Orthorhombic Ce4Pt3GeIn2 from first principles

This crystal was modelled from Ce2Pt2In (P4/mbm) by replacing 25% of the Pt by Cu in an ordered pattern, then replacing Cu by Ge.

Method
Structure relaxed by PBEsol in a DFT program. Relaxed separately: the hybrid HSE06, the machine-learned potential PET-OMat-S and r2SCAN.

Computing times, on virtual CPUs of a shared AMD EPYC server
Method | k-points | One run
PBEsol | 4×4×8 | 57 s on 4 CPUs
r2SCAN | 4×4×8 | 91 s on 4 CPUs
HSE06 | 4×4×8 | 3 min on 16 CPUs
PET-OMat-S | n/a | under 1 s on 1 CPU
One run is the wall time to compute the 10-atom cell from scratch, at fixed geometry with those k-points, plus any analysis of its bands, orbitals and charges, which differs between methods.

HSE06 tends to make a metal's bands too wide and its moments too large, so a GGA is often nearer to measurement. The density of states is a broadened average over interpolated bands, and can be 20% or more from the value at the Fermi level itself. The k-mesh alone can make changes of about 3% in the density of states, so its trend here is hardly resolved. A review of the runs doubts the density of states, as the average over energy may be far from the value at the Fermi level itself, and can even change the other way.

Structure
The crystal is orthorhombic, Amm2 (No. 38), with a = 3.809 Å, b = 10.933 Å, c = 10.802 Å. Its sites are In 4e (1/2, 0.2459, 0.2503); Ce 2a (0, 0, 0.6688), 2a (0, 0, 0.3238), 4d (0, 0.1771, 0.0043); Ge 2b (1/2, 0, 0.8766); Pt 2b (1/2, 0, 0.1206), 4e (1/2, 0.3693, 0.0006).

Properties
Property | Method and value
Formation energy (eV/atom) | PBEsol gives −0.876, HSE06 gives −1.060, PET-OMat-S gives −0.928, r2SCAN gives −1.004
Volume per atom (Å³) | PBEsol gives 22.49, HSE06 gives 22.69, PET-OMat-S gives 23.59, r2SCAN gives 23.23
Bulk modulus (GPa) | PBEsol gives 102, PET-OMat-S gives 85, r2SCAN gives 97
Density of states at E_F (states/eV per atom) | PBEsol gives 1.90, HSE06 gives 0.62, r2SCAN gives 1.50
Shear modulus (GPa) | PBEsol gives 39, PET-OMat-S gives 33, r2SCAN gives 37
Debye temperature from elasticity (K) | PBEsol gives 226, PET-OMat-S gives 210, r2SCAN gives 221

It has no band gap in PBEsol, and the states at the Fermi level are mainly Ce f. It has none in HSE06 either.

Stability
At 0 K, PBEsol finds no imaginary vibration at the zone centre.